Relaxed structures: Ba2BiNbO6

In Ba2BiNbO6, every Bi atom was replaced by Sc, Sb or La. Each began in the structure of Ba2BiNbO6, and the atoms and the lattice relaxed within its symmetry.

Ba2BiNbO6 (P4/mmm), unstable to distortion according to a learned potential, relaxed in PBEsol (GPAW):
{"group": "P4/mmm", "cell": {"a": 4.273, "c": 8.533}, "sites": [["Ba", "2g", 0, 0, 0.2528], ["Bi", "1c", 0.5, 0.5, 0], ["Nb", "1d", 0.5, 0.5, 0.5], ["O", "2e", 0, 0.5, 0.5], ["O", "2f", 0, 0.5, 0], ["O", "2h", 0.5, 0.5, 0.2762]]}

Ba2BiNbO6 (P4/mmm), unstable to distortion according to a learned potential, relaxed in SCAN (VASP):
{"group": "P4/mmm", "cell": {"a": 4.305, "c": 8.585}, "sites": [["Ba", "2g", 0, 0, 0.2504], ["Bi", "1c", 0.5, 0.5, 0], ["Nb", "1d", 0.5, 0.5, 0.5], ["O", "2e", 0, 0.5, 0.5], ["O", "2f", 0, 0.5, 0], ["O", "2h", 0.5, 0.5, 0.2741]]}

Ba2BiNbO6 (P4/mmm), unstable to distortion according to a learned potential, relaxed in PBE (SIESTA):
{"group": "P4/mmm", "cell": {"a": 4.347, "c": 8.656}, "sites": [["Ba", "2g", 0, 0, 0.2513], ["Bi", "1c", 0.5, 0.5, 0], ["Nb", "1d", 0.5, 0.5, 0.5], ["O", "2e", 0, 0.5, 0.5], ["O", "2f", 0, 0.5, 0], ["O", "2h", 0.5, 0.5, 0.2773]]}

Ba2ScNbO6 (P4/mmm), unstable to distortion according to a learned potential, relaxed in SCAN (VASP):
{"group": "P4/mmm", "cell": {"a": 4.124, "c": 8.315}, "sites": [["Ba", "2g", 0, 0, 0.2296], ["Nb", "1d", 0.5, 0.5, 0.5], ["O", "2e", 0, 0.5, 0.5], ["O", "2f", 0, 0.5, 0], ["O", "2h", 0.5, 0.5, 0.2644], ["Sc", "1c", 0.5, 0.5, 0]]}

Ba2SbNbO6 (P4/mmm), unstable to distortion according to a learned potential, relaxed in PBEsol (GPAW):
{"group": "P4/mmm", "cell": {"a": 4.188, "c": 8.427}, "sites": [["Ba", "2g", 0, 0, 0.2516], ["Nb", "1d", 0.5, 0.5, 0.5], ["O", "2e", 0, 0.5, 0.5], ["O", "2f", 0, 0.5, 0], ["O", "2h", 0.5, 0.5, 0.2702], ["Sb", "1c", 0.5, 0.5, 0]]}

Ba2SbNbO6 (P4/mmm), unstable to distortion according to a learned potential, relaxed in SCAN (VASP):
{"group": "P4/mmm", "cell": {"a": 4.218, "c": 8.463}, "sites": [["Ba", "2g", 0, 0, 0.2498], ["Nb", "1d", 0.5, 0.5, 0.5], ["O", "2e", 0, 0.5, 0.5], ["O", "2f", 0, 0.5, 0], ["O", "2h", 0.5, 0.5, 0.2676], ["Sb", "1c", 0.5, 0.5, 0]]}

Ba2SbNbO6 (P4/mmm), unstable to distortion according to a learned potential, relaxed in PBE (SIESTA):
{"group": "P4/mmm", "cell": {"a": 4.263, "c": 8.585}, "sites": [["Ba", "2g", 0, 0, 0.2491], ["Nb", "1d", 0.5, 0.5, 0.5], ["O", "2e", 0, 0.5, 0.5], ["O", "2f", 0, 0.5, 0], ["O", "2h", 0.5, 0.5, 0.2731], ["Sb", "1c", 0.5, 0.5, 0]]}

Ba2LaNbO6 (P4/mmm), unstable to distortion according to a learned potential, relaxed in PBEsol (GPAW):
{"group": "P4/mmm", "cell": {"a": 4.341, "c": 8.694}, "sites": [["Ba", "2g", 0, 0, 0.2544], ["La", "1c", 0.5, 0.5, 0], ["Nb", "1d", 0.5, 0.5, 0.5], ["O", "2e", 0, 0.5, 0.5], ["O", "2f", 0, 0.5, 0], ["O", "2h", 0.5, 0.5, 0.2824]]}

Ba2LaNbO6 (P4/mmm), unstable to distortion according to a learned potential, relaxed in SCAN (VASP):
{"group": "P4/mmm", "cell": {"a": 4.368, "c": 8.76}, "sites": [["Ba", "2g", 0, 0, 0.2495], ["La", "1c", 0.5, 0.5, 0], ["Nb", "1d", 0.5, 0.5, 0.5], ["O", "2e", 0, 0.5, 0.5], ["O", "2f", 0, 0.5, 0], ["O", "2h", 0.5, 0.5, 0.281]]}
